Relaxed structures: Ni4SiGe3

In Ni4SiGe3, every Ni atom was replaced by Ru, Pd or Pt. Each began in the structure of Ni4SiGe3, and the atoms and the lattice relaxed within its symmetry.

Pt4SiGe3 (R3), held on the lattice of Ni4SiGe3, relaxed in PBE:
{"group": "R3", "cell": {"a": 6.667, "c": 8.007}, "sites": [["Ge", "9b", 0.0483, 0.2689, 0.1125], ["Pt", "3a", 0, 0, 0.337], ["Pt", "9b", 0.1144, 0.7365, 0.5529], ["Si", "3a", 0, 0, 0.6667]]}
